Monoclinic NiP2S4 from first principles

NiP2S4 was built from NiV2S4 (C2/m) by replacing V by P.

VASP relaxed the cell in PBE, with PBE PAW potentials (P, S, Ni), a 500 eV cutoff, Gaussian smearing of 0.1 eV.

Computing times, on virtual CPUs of a shared server
Method | k-points | Work | Runs | Total CPU time
PBE (VASP) | 12×7×12 | 5 cells of 7 atoms, relaxed | 37 | 8.4 h
This crystal was computed as one of a series. A total includes any relaxation, mostly from another method's geometry, and further runs for band edges, spin states, other properties or references, whose cells and meshes can differ.

A machine-learned potential finds that this structure, once disturbed, distorts and gains at least 56 meV per atom. The properties listed below are for a state with no moment on Ni. The formation energy's elemental references include orthorhombic P and the S8 molecule. The density of states is a broadened average over interpolated bands, and can be 20% or more from the value at the Fermi level itself.

Property | PBE
Formation energy (eV/atom) | −0.011
Volume per atom (Å³) | 18.69
Density of states at E_F (states/eV per atom) | 0.23

It has no band gap in PBE, and the states at the Fermi level are mainly Ni d and S p. Local-orbital revPBE in the program SIESTA has no result, as it relaxes the crystal to another structure. The machine-learned potential PET-OMat-S has no result, as it relaxes the crystal to another structure.

The crystal is monoclinic (C2/m). Its primitive cell in extended XYZ format, in Å:
7
Lattice="0 3.3505 0 -2.9241 0 5.6531 6.9268 -1.6753 -0.0389" pbc="T T T"
S 3.411 1.675 2.98
S -1.374 1.675 5.515
S 0.592 0 2.634
S 5.376 0 0.1
P 2.374 0 1.461
P 1.629 1.675 4.154
Ni 0 0 0